Relaxed structures: TiSi2

The amount of Sb in strained TiSi2 was varied, by putting it in place of one Si atom in cells of 36, 24 and 6 atoms. In each cell the atoms and the lattice normal to the strained plane relaxed.

Sb substituting for Si in TiSi2 (Fddd), under +2.4% of biaxial strain in the (001) plane, 4.17% Sb, relaxed in PBE:
36
Lattice="7.3171 -4.253 0 0.002 0.0034 8.5646 -3.7068 -6.3774 4.2788" pbc="T T T"
Si 2.427 -5.672 2.147
Ti -0.018 -4.252 2.142
Ti 4.868 -4.251 2.141
Si 2.408 -2.821 2.141
Si 0.059 -1.456 2.141
Si 4.957 -6.995 2.244
Ti -0.051 -8.498 4.276
Si 2.391 -7.077 4.28
Si -0.013 -5.68 4.28
Si 4.88 -5.634 4.302
Ti -2.468 -4.253 4.28
Ti 2.417 -4.252 4.284
Si -0.034 -2.827 4.286
Si 4.765 -2.84 4.291
Si 2.461 -1.437 4.284
Ti 0.013 -0.035 4.277
Si 3.59 -9.347 6.316
Si 1.188 -7.804 6.413
Ti -1.256 -6.382 6.417
Ti 3.615 -6.315 6.375
Si 1.157 -4.938 6.42
Si 6.074 -4.949 6.423
Si -1.21 -3.553 6.412
Si 3.647 -3.539 6.423
Ti 1.2 -2.116 6.423
Si 6.078 -3.573 8.544
Sb 3.669 -7.817 8.562
Ti 1.173 -6.367 8.562
Si -1.178 -5 8.562
Si 3.593 -4.856 8.555
Si 1.234 -3.549 8.561
Ti -1.196 -2.115 8.568
Ti 2.336 -8.514 10.75
Si -0.076 -7.06 10.704
Si -2.451 -5.689 10.712
Si -2.5 -7.07 12.838

Sb substituting for Si in TiSi2 (Fddd), under +2.4% of biaxial strain in the (001) plane, 6.25% Sb, relaxed in PBE:
24
Lattice="-6.1288 -2.1235 4.2951 -1.1883 6.3765 -4.2951 -6.132 -2.129 -4.3025" pbc="T T T"
Si -7.304 2.798 -6.447
Ti -4.874 4.251 -6.449
Ti -9.753 0.008 -4.298
Ti -4.907 0.004 -4.301
Si -7.357 1.428 -4.301
Si -12.273 1.521 -4.319
Si -9.748 2.817 -4.301
Si -4.854 2.859 -4.278
Ti -7.31 4.213 -4.303
Ti -2.436 4.257 -4.297
Si -6.166 -0.836 -2.252
Ti -8.581 -2.128 -2.152
Si -8.522 0.704 -2.154
Ti -6.126 2.189 -2.198
Si -8.584 3.56 -2.159
Si -10.93 -0.61 -2.054
Si -3.65 0.675 -2.146
Ti -1.277 2.11 -2.101
Si -3.685 3.568 -2.14
Si -8.683 -0.723 0.013
Si -3.605 -0.749 -0.002
Sb -6.071 0.684 -0.002
Si -1.23 0.673 -0.021
Si -4.865 -1.415 2.142

Sb substituting for Si in TiSi2 (Fddd), under +2.4% of biaxial strain in the (001) plane, 25% Sb, relaxed in PBE:
6
Lattice="4.8945 -0.0001 0.0205 2.4226 -4.2529 -0.0205 1.2179 2.0953 -4.4658" pbc="T T T"
Ti 6.017 -2.096 -2.233
Si 3.648 -0.719 -2.233
Si 1.287 0.654 -2.233
Sb 6.133 -3.565 0
Ti 3.678 -2.138 0
Si 1.185 -0.689 0
